Relaxed structures: Co3Pt2Al

Films of Co3Pt2Al were cut with (110) or (101) faces. Each has the bulk's composition, and bare surfaces. Indices refer to the conventional cell of the ordered crystal (P4/mmm). On the tetragonal axes of the simpler crystal in which Al and Pt aren't told apart, (110) is of the type {110} and (101) is of the type {301}. The in-plane lattice was held at the bulk's, and all atoms relaxed.

Co3Pt2Al (P4/mmm), spin-polarized, relaxed in PBEsol:
{"group": "P4/mmm", "cell": {"a": 2.689, "c": 10.235}, "sites": [["Al", "1d", 0.5, 0.5, 0.5], ["Co", "1a", 0, 0, 0], ["Co", "2g", 0, 0, 0.3504], ["Pt", "2h", 0.5, 0.5, 0.1758]]}

The (110) surface of Co3Pt2Al (P4/mmm), 7.6 Å film, spin-polarized, relaxed in r2SCAN:
24
Lattice="10.5952 0 0 0 3.837 0 0 0 18.703" pbc="T T F"
Al 5.298 0 6.371
Pt 1.886 0 6.517
Pt 8.709 0 6.517
Co 3.657 1.918 6.544
Co 6.938 1.918 6.544
Co 0 1.918 6.593
Co 0 0 8.331
Co 3.686 0 8.363
Co 6.909 0 8.363
Pt 1.853 1.918 8.408
Al 5.298 1.918 8.385
Pt 8.742 1.918 8.408
Pt 1.853 0 10.295
Al 5.298 0 10.318
Pt 8.742 0 10.295
Co 3.686 1.918 10.34
Co 6.909 1.918 10.34
Co 0 1.918 10.372
Co 0 0 12.11
Co 3.657 0 12.159
Co 6.938 0 12.159
Pt 1.886 1.918 12.186
Pt 8.709 1.918 12.186
Al 5.298 1.918 12.332

The (110) surface of Co3Pt2Al (P4/mmm), 7.6 Å film, spin-polarized, relaxed in PBEsol:
24
Lattice="10.2345 0 0 0 3.8024 0 0 0 18.703" pbc="T T F"
Al 5.117 0 6.243
Pt 1.852 0 6.537
Pt 8.383 0 6.537
Co 3.621 1.901 6.583
Co 6.613 1.901 6.583
Co 0 1.901 6.666
Co 0 0 8.304
Co 3.63 0 8.322
Co 6.604 0 8.322
Pt 1.838 1.901 8.414
Al 5.117 1.901 8.409
Pt 8.396 1.901 8.414
Pt 1.838 0 10.289
Al 5.117 0 10.294
Pt 8.396 0 10.289
Co 0 1.901 10.399
Co 3.63 1.901 10.381
Co 6.604 1.901 10.381
Co 0 0 12.037
Co 3.621 0 12.12
Co 6.613 0 12.12
Pt 1.852 1.901 12.167
Pt 8.383 1.901 12.167
Al 5.117 1.901 12.46

The (101) surface of Co3Pt2Al (P4/mmm), 10.4 Å film, spin-polarized, relaxed in r2SCAN:
24
Lattice="10.9368 0 0 0 2.7132 0 0 0 22.623" pbc="T T F"
Co 6.446 0 6.711
Pt 1.572 1.357 6.703
Al 4.356 1.357 7.08
Co 10.299 0 7.448
Pt 8.203 1.357 8.057
Co 2.79 0 8.46
Co 5.927 0 8.882
Pt 0.633 1.357 9.266
Al 4.157 1.357 9.993
Co 9.451 0 10.083
Pt 7.251 1.357 10.716
Co 2.187 0 10.889
Co 5.223 0 11.734
Pt 0.159 1.357 11.907
Co 8.896 0 12.54
Al 3.253 1.357 12.63
Pt 6.777 1.357 13.357
Co 1.483 0 13.741
Co 4.619 0 14.163
Pt 10.143 1.357 14.566
Co 8.047 0 15.175
Al 3.054 1.357 15.543
Co 0.964 0 15.912
Pt 5.838 1.357 15.92

The (101) surface of Co3Pt2Al (P4/mmm), 10.4 Å film, spin-polarized, relaxed in PBEsol:
24
Lattice="10.5817 0 0 0 2.6887 0 0 0 22.623" pbc="T T F"
Pt 1.533 1.344 6.707
Co 6.289 0 6.753
Al 4.245 1.344 7.043
Co 10.026 0 7.506
Pt 7.967 1.344 8.129
Co 2.806 0 8.448
Co 5.737 0 8.885
Pt 0.692 1.344 9.279
Al 4.019 1.344 10
Co 9.192 0 10.085
Pt 7.052 1.344 10.759
Co 2.174 0 10.908
Co 4.995 0 11.715
Pt 0.117 1.344 11.864
Co 8.559 0 12.538
Al 3.15 1.344 12.623
Pt 6.477 1.344 13.344
Co 1.432 0 13.738
Co 4.363 0 14.175
Pt 9.784 1.344 14.494
Co 7.725 0 15.117
Al 2.924 1.344 15.58
Co 0.88 0 15.87
Pt 5.636 1.344 15.916
